Relaxed structures: PdPtSn2S8

Biaxial strain was applied to PdPtSn2S8 in the (100) plane. Positive strain is tensile. Indices refer to the conventional cell of the ordered crystal (P-1). The atoms and the rest of the lattice relaxed, so that the only stress is the imposed one.

PdPtSn2S8 (P-1), relaxed in rVV10 (our DFT code):
{"group": "P-1", "cell": {"a": 5.921, "b": 7.326, "c": 7.326, "alpha": 60.3, "beta": 89.86, "gamma": 71.62}, "sites": [["Pd", "1g", 0, 0.5, 0.5], ["Pt", "1a", 0, 0, 0], ["S", "2i", 0.2398, 0.7441, 0.361], ["S", "2i", 0.2402, 0.2405, 0.8642], ["S", "2i", 0.257, 0.7577, 0.8867], ["S", "2i", 0.2588, 0.2566, 0.386], ["Sn", "1b", 0, 0, 0.5], ["Sn", "1c", 0, 0.5, 0]]}

PdPtSn2S8 (P-1), relaxed in rev-vdW-DF2 (CP2K):
{"group": "P-1", "cell": {"a": 5.877, "b": 7.276, "c": 7.277, "alpha": 60.24, "beta": 89.74, "gamma": 71.5}, "sites": [["Pd", "1g", 0, 0.5, 0.5], ["Pt", "1a", 0, 0, 0], ["S", "2i", 0.2403, 0.7425, 0.3596], ["S", "2i", 0.2409, 0.2387, 0.863], ["S", "2i", 0.2585, 0.7583, 0.8882], ["S", "2i", 0.2602, 0.2573, 0.3875], ["Sn", "1b", 0, 0, 0.5], ["Sn", "1c", 0, 0.5, 0]]}

PdPtSn2S8 (P-1), +1.2% biaxial strain in the (100) plane, relaxed in r2SCAN+D3(BJ) (our DFT code):
{"group": "P-1", "cell": {"a": 5.892, "b": 7.259, "c": 7.26, "alpha": 60.31, "beta": 89.88, "gamma": 71.73}, "sites": [["Pd", "1g", 0, 0.5, 0.5], ["Pt", "1a", 0, 0, 0], ["S", "2i", 0.2336, 0.7463, 0.36], ["S", "2i", 0.2339, 0.2428, 0.8632], ["S", "2i", 0.2504, 0.7598, 0.8853], ["S", "2i", 0.2518, 0.2587, 0.3845], ["Sn", "1b", 0, 0, 0.5], ["Sn", "1c", 0, 0.5, 0]]}

PdPtSn2S8 (P-1), +1.2% biaxial strain in the (100) plane, relaxed in rVV10 (our DFT code):
{"group": "P-1", "cell": {"a": 5.879, "b": 7.413, "c": 7.414, "alpha": 60.3, "beta": 89.8, "gamma": 71.18}, "sites": [["Pd", "1g", 0, 0.5, 0.5], ["Pt", "1a", 0, 0, 0], ["S", "2i", 0.2392, 0.7441, 0.3602], ["S", "2i", 0.2396, 0.2399, 0.864], ["S", "2i", 0.2565, 0.7581, 0.887], ["S", "2i", 0.258, 0.257, 0.386], ["Sn", "1b", 0, 0, 0.5], ["Sn", "1c", 0, 0.5, 0]]}

PdPtSn2S8 (P-1), +1.2% biaxial strain in the (100) plane, relaxed in HSE06+D3(BJ) (our DFT code):
{"group": "P-1", "cell": {"a": 5.73, "b": 7.175, "c": 7.177, "alpha": 60.36, "beta": 89.8, "gamma": 71.3}, "sites": [["Pd", "1g", 0, 0.5, 0.5], ["Pt", "1a", 0, 0, 0], ["S", "2i", 0.2387, 0.7434, 0.361], ["S", "2i", 0.239, 0.2413, 0.8628], ["S", "2i", 0.2565, 0.7574, 0.886], ["S", "2i", 0.258, 0.2566, 0.3857], ["Sn", "1b", 0, 0, 0.5], ["Sn", "1c", 0, 0.5, 0]]}

PdPtSn2S8 (P-1), +1.2% biaxial strain in the (100) plane, relaxed in rev-vdW-DF2 (CP2K):
{"group": "P-1", "cell": {"a": 5.836, "b": 7.363, "c": 7.364, "alpha": 60.24, "beta": 89.63, "gamma": 71.04}, "sites": [["Pd", "1g", 0, 0.5, 0.5], ["Pt", "1a", 0, 0, 0], ["S", "2i", 0.2399, 0.7424, 0.3585], ["S", "2i", 0.2404, 0.2379, 0.8626], ["S", "2i", 0.258, 0.7588, 0.8883], ["S", "2i", 0.2594, 0.2577, 0.3874], ["Sn", "1b", 0, 0, 0.5], ["Sn", "1c", 0, 0.5, 0]]}

PdPtSn2S8 (P-1), +2.4% biaxial strain in the (100) plane, relaxed in r2SCAN+D3(BJ) (our DFT code):
{"group": "P-1", "cell": {"a": 5.85, "b": 7.345, "c": 7.346, "alpha": 60.31, "beta": 89.84, "gamma": 71.32}, "sites": [["Pd", "1g", 0, 0.5, 0.5], ["Pt", "1a", 0, 0, 0], ["S", "2i", 0.2328, 0.7465, 0.3592], ["S", "2i", 0.2332, 0.2423, 0.8631], ["S", "2i", 0.2497, 0.7603, 0.8856], ["S", "2i", 0.2508, 0.2591, 0.3845], ["Sn", "1b", 0, 0, 0.5], ["Sn", "1c", 0, 0.5, 0]]}

PdPtSn2S8 (P-1), +2.4% biaxial strain in the (100) plane, relaxed in rVV10 (our DFT code):
{"group": "P-1", "cell": {"a": 5.839, "b": 7.501, "c": 7.502, "alpha": 60.3, "beta": 89.72, "gamma": 70.73}, "sites": [["Pd", "1g", 0, 0.5, 0.5], ["Pt", "1a", 0, 0, 0], ["S", "2i", 0.2387, 0.7441, 0.3592], ["S", "2i", 0.2391, 0.2391, 0.8638], ["S", "2i", 0.256, 0.7585, 0.8872], ["S", "2i", 0.257, 0.2574, 0.3859], ["Sn", "1b", 0, 0, 0.5], ["Sn", "1c", 0, 0.5, 0]]}

PdPtSn2S8 (P-1), +2.4% biaxial strain in the (100) plane, relaxed in HSE06+D3(BJ) (our DFT code):
{"group": "P-1", "cell": {"a": 5.694, "b": 7.26, "c": 7.262, "alpha": 60.36, "beta": 89.77, "gamma": 70.92}, "sites": [["Pd", "1g", 0, 0.5, 0.5], ["Pt", "1a", 0, 0, 0], ["S", "2i", 0.2375, 0.7438, 0.3603], ["S", "2i", 0.2378, 0.2411, 0.8626], ["S", "2i", 0.2554, 0.758, 0.8861], ["S", "2i", 0.2566, 0.2572, 0.3856], ["Sn", "1b", 0, 0, 0.5], ["Sn", "1c", 0, 0.5, 0]]}

PdPtSn2S8 (P-1), +2.4% biaxial strain in the (100) plane, relaxed in rev-vdW-DF2 (CP2K):
{"group": "P-1", "cell": {"a": 5.798, "b": 7.451, "c": 7.451, "alpha": 60.24, "beta": 89.52, "gamma": 70.55}, "sites": [["Pd", "1g", 0, 0.5, 0.5], ["Pt", "1a", 0, 0, 0], ["S", "2i", 0.2395, 0.7422, 0.3574], ["S", "2i", 0.2401, 0.2369, 0.8623], ["S", "2i", 0.2575, 0.7592, 0.8886], ["S", "2i", 0.2584, 0.2581, 0.3873], ["Sn", "1b", 0, 0, 0.5], ["Sn", "1c", 0, 0.5, 0]]}

PdPtSn2S8 (P-1), +3.6% biaxial strain in the (100) plane, relaxed in r2SCAN+D3(BJ) (our DFT code):
{"group": "P-1", "cell": {"a": 5.809, "b": 7.431, "c": 7.432, "alpha": 60.31, "beta": 89.8, "gamma": 70.92}, "sites": [["Pd", "1g", 0, 0.5, 0.5], ["Pt", "1a", 0, 0, 0], ["S", "2i", 0.2322, 0.7466, 0.3584], ["S", "2i", 0.2325, 0.2418, 0.8629], ["S", "2i", 0.2491, 0.7608, 0.8858], ["S", "2i", 0.2497, 0.2596, 0.3844], ["Sn", "1b", 0, 0, 0.5], ["Sn", "1c", 0, 0.5, 0]]}

PdPtSn2S8 (P-1), +3.6% biaxial strain in the (100) plane, relaxed in rVV10 (our DFT code):
{"group": "P-1", "cell": {"a": 5.801, "b": 7.589, "c": 7.59, "alpha": 60.3, "beta": 89.62, "gamma": 70.25}, "sites": [["Pd", "1g", 0, 0.5, 0.5], ["Pt", "1a", 0, 0, 0], ["S", "2i", 0.2383, 0.744, 0.3582], ["S", "2i", 0.2387, 0.2382, 0.8636], ["S", "2i", 0.2554, 0.7589, 0.8873], ["S", "2i", 0.2559, 0.2578, 0.3857], ["Sn", "1b", 0, 0, 0.5], ["Sn", "1c", 0, 0.5, 0]]}

PdPtSn2S8 (P-1), +3.6% biaxial strain in the (100) plane, relaxed in HSE06+D3(BJ) (our DFT code):
{"group": "P-1", "cell": {"a": 5.658, "b": 7.345, "c": 7.347, "alpha": 60.36, "beta": 89.71, "gamma": 70.49}, "sites": [["Pd", "1g", 0, 0.5, 0.5], ["Pt", "1a", 0, 0, 0], ["S", "2i", 0.2364, 0.7441, 0.3593], ["S", "2i", 0.2367, 0.2407, 0.8624], ["S", "2i", 0.2543, 0.7586, 0.8861], ["S", "2i", 0.2552, 0.2577, 0.3854], ["Sn", "1b", 0, 0, 0.5], ["Sn", "1c", 0, 0.5, 0]]}

PdPtSn2S8 (P-1), +3.6% biaxial strain in the (100) plane, relaxed in rev-vdW-DF2 (CP2K):
{"group": "P-1", "cell": {"a": 5.761, "b": 7.538, "c": 7.539, "alpha": 60.24, "beta": 89.37, "gamma": 70.03}, "sites": [["Pd", "1g", 0, 0.5, 0.5], ["Pt", "1a", 0, 0, 0], ["S", "2i", 0.2393, 0.7419, 0.3562], ["S", "2i", 0.2399, 0.2356, 0.8619], ["S", "2i", 0.2569, 0.7595, 0.8887], ["S", "2i", 0.2573, 0.2585, 0.3871], ["Sn", "1b", 0, 0, 0.5], ["Sn", "1c", 0, 0.5, 0]]}

PdPtSn2S8 (P-1), +3.6% biaxial strain in the (100) plane, other dimensions held, relaxed in r2SCAN+D3(BJ) (our DFT code):
{"group": "P-1", "cell": {"a": 5.962, "b": 7.431, "c": 7.432, "alpha": 60.31, "beta": 89.91, "gamma": 71.55}, "sites": [["Pd", "1g", 0, 0.5, 0.5], ["Pt", "1a", 0, 0, 0], ["S", "2i", 0.2259, 0.749, 0.3577], ["S", "2i", 0.2262, 0.2443, 0.8621], ["S", "2i", 0.2424, 0.7632, 0.8848], ["S", "2i", 0.2431, 0.2619, 0.3835], ["Sn", "1b", 0, 0, 0.5], ["Sn", "1c", 0, 0.5, 0]]}

PdPtSn2S8 (P-1), +3.6% biaxial strain in the (100) plane, other dimensions held, relaxed in rVV10 (our DFT code):
{"group": "P-1", "cell": {"a": 5.949, "b": 7.589, "c": 7.59, "alpha": 60.3, "beta": 89.86, "gamma": 71.03}, "sites": [["Pd", "1g", 0, 0.5, 0.5], ["Pt", "1a", 0, 0, 0], ["S", "2i", 0.2321, 0.7467, 0.3578], ["S", "2i", 0.2325, 0.2411, 0.863], ["S", "2i", 0.2489, 0.7616, 0.8866], ["S", "2i", 0.2495, 0.2604, 0.3851], ["Sn", "1b", 0, 0, 0.5], ["Sn", "1c", 0, 0.5, 0]]}

PdPtSn2S8 (P-1), +3.6% biaxial strain in the (100) plane, other dimensions held, relaxed in HSE06+D3(BJ) (our DFT code):
{"group": "P-1", "cell": {"a": 5.796, "b": 7.345, "c": 7.347, "alpha": 60.36, "beta": 89.85, "gamma": 71.13}, "sites": [["Pd", "1g", 0, 0.5, 0.5], ["Pt", "1a", 0, 0, 0], ["S", "2i", 0.2308, 0.7463, 0.3588], ["S", "2i", 0.2309, 0.2432, 0.8617], ["S", "2i", 0.2482, 0.7608, 0.8852], ["S", "2i", 0.2492, 0.2599, 0.3846], ["Sn", "1b", 0, 0, 0.5], ["Sn", "1c", 0, 0.5, 0]]}

PdPtSn2S8 (P-1), +3.6% biaxial strain in the (100) plane, other dimensions held, relaxed in rev-vdW-DF2 (CP2K):
{"group": "P-1", "cell": {"a": 5.905, "b": 7.538, "c": 7.539, "alpha": 60.24, "beta": 89.7, "gamma": 70.89}, "sites": [["Pd", "1g", 0, 0.5, 0.5], ["Pt", "1a", 0, 0, 0], ["S", "2i", 0.2329, 0.7449, 0.3559], ["S", "2i", 0.2334, 0.2388, 0.8616], ["S", "2i", 0.2504, 0.7624, 0.8881], ["S", "2i", 0.2509, 0.2613, 0.3866], ["Sn", "1b", 0, 0, 0.5], ["Sn", "1c", 0, 0.5, 0]]}
